Relaxed structures: CaTe

The crystal structure of CaTe was changed from rocksalt to zinc blende or Pm-3m. The composition was held, and the atoms and the lattice relaxed within each structure's symmetry.

CaTe (F-43m), relaxed in PBEsol (ABINIT):
{"group": "F-43m", "cell": {"a": 7.006}, "sites": [["Ca", "4a", 0, 0, 0], ["Te", "4d", 0.25, 0.25, 0.75]]}

CaTe (Pm-3m), unstable to distortion according to a learned potential, relaxed in PBEsol (ABINIT):
{"group": "Pm-3m", "cell": {"a": 3.862}, "sites": [["Ca", "1a", 0, 0, 0], ["Te", "1b", 0.5, 0.5, 0.5]]}
